Relaxed structures: NiSi

In NiSi, every Si atom was replaced by Ge or Sn. Each began in the structure of NiSi, and the atoms and the lattice relaxed within its symmetry.

NiSi (P213), relaxed in BEEF-vdW (VASP):
{"group": "P2_13", "cell": {"a": 4.521}, "sites": [["Ni", "4a", 0.1017, 0.1017, 0.1017], ["Si", "4a", 0.0966, 0.5966, 0.9034]]}

NiSi (P213), relaxed in HSE12s (our DFT code):
{"group": "P2_13", "cell": {"a": 4.449}, "sites": [["Ni", "4a", 0.1048, 0.1048, 0.1048], ["Si", "4a", 0.0967, 0.5967, 0.9033]]}

NiSi (P213), relaxed in optB88-vdW (SIESTA):
{"group": "P2_13", "cell": {"a": 4.55}, "sites": [["Ni", "4a", 0.1006, 0.1006, 0.1006], ["Si", "4a", 0.0958, 0.5958, 0.9042]]}

NiGe (P213), relaxed in AM05 (VASP):
{"group": "P2_13", "cell": {"a": 4.649}, "sites": [["Ge", "4a", 0.0928, 0.5928, 0.9072], ["Ni", "4a", 0.1057, 0.1057, 0.1057]]}

NiGe (P213), relaxed in r2SCAN+SOC (our DFT code):
{"group": "P2_13", "cell": {"a": 4.672}, "sites": [["Ge", "4a", 0.0921, 0.5921, 0.9079], ["Ni", "4a", 0.1084, 0.1084, 0.1084]]}

NiGe (P213), relaxed in HSE12s (our DFT code):
{"group": "P2_13", "cell": {"a": 4.654}, "sites": [["Ge", "4a", 0.0919, 0.5919, 0.9081], ["Ni", "4a", 0.1152, 0.1152, 0.1152]]}

NiSn (P213), unstable to distortion according to a learned potential, relaxed in r2SCAN (our DFT code):
{"group": "P2_13", "cell": {"a": 5.046}, "sites": [["Ni", "4a", 0.1032, 0.1032, 0.1032], ["Sn", "4a", 0.0902, 0.5902, 0.9098]]}

NiSn (P213), unstable to distortion according to a learned potential, relaxed in PBEsol (our DFT code):
{"group": "P2_13", "cell": {"a": 5.024}, "sites": [["Ni", "4a", 0.1022, 0.1022, 0.1022], ["Sn", "4a", 0.09, 0.59, 0.91]]}

NiSn (P213), unstable to distortion according to a learned potential, relaxed in AM05 (VASP):
{"group": "P2_13", "cell": {"a": 5.017}, "sites": [["Ni", "4a", 0.1025, 0.1025, 0.1025], ["Sn", "4a", 0.0905, 0.5905, 0.9095]]}

NiSn (P213), unstable to distortion according to a learned potential, relaxed in BEEF-vdW (VASP):
{"group": "P2_13", "cell": {"a": 5.136}, "sites": [["Ni", "4a", 0.1021, 0.1021, 0.1021], ["Sn", "4a", 0.0897, 0.5897, 0.9103]]}

NiSn (P213), unstable to distortion according to a learned potential, relaxed in r2SCAN+SOC (our DFT code):
{"group": "P2_13", "cell": {"a": 5.045}, "sites": [["Ni", "4a", 0.1034, 0.1034, 0.1034], ["Sn", "4a", 0.0902, 0.5902, 0.9098]]}

NiSn (P213), unstable to distortion according to a learned potential, relaxed in HSE06 (our DFT code):
{"group": "P2_13", "cell": {"a": 5.036}, "sites": [["Ni", "4a", 0.1071, 0.1071, 0.1071], ["Sn", "4a", 0.0909, 0.5909, 0.9091]]}

NiSn (P213), unstable to distortion according to a learned potential, relaxed in HSE12s (our DFT code):
{"group": "P2_13", "cell": {"a": 5.024}, "sites": [["Ni", "4a", 0.1087, 0.1087, 0.1087], ["Sn", "4a", 0.0908, 0.5908, 0.9092]]}

NiSn (P213), unstable to distortion according to a learned potential, relaxed in optB88-vdW (SIESTA):
{"group": "P2_13", "cell": {"a": 5.127}, "sites": [["Ni", "4a", 0.1024, 0.1024, 0.1024], ["Sn", "4a", 0.0878, 0.5878, 0.9122]]}

NiGe (P213), held on the lattice of NiSi, relaxed in AM05 (VASP):
{"group": "P2_13", "cell": {"a": 4.459}, "sites": [["Ge", "4a", 0.0943, 0.5943, 0.9057], ["Ni", "4a", 0.1028, 0.1028, 0.1028]]}

NiGe (P213), held on the lattice of NiSi, relaxed in r2SCAN+SOC (our DFT code):
{"group": "P2_13", "cell": {"a": 4.465}, "sites": [["Ge", "4a", 0.0942, 0.5942, 0.9058], ["Ni", "4a", 0.1033, 0.1033, 0.1033]]}

NiGe (P213), held on the lattice of NiSi, relaxed in HSE06 (our DFT code):
{"group": "P2_13", "cell": {"a": 4.463}, "sites": [["Ge", "4a", 0.0945, 0.5945, 0.9055], ["Ni", "4a", 0.105, 0.105, 0.105]]}

NiGe (P213), held on the lattice of NiSi, relaxed in HSE12s (our DFT code):
{"group": "P2_13", "cell": {"a": 4.448}, "sites": [["Ge", "4a", 0.0945, 0.5945, 0.9055], ["Ni", "4a", 0.1059, 0.1059, 0.1059]]}
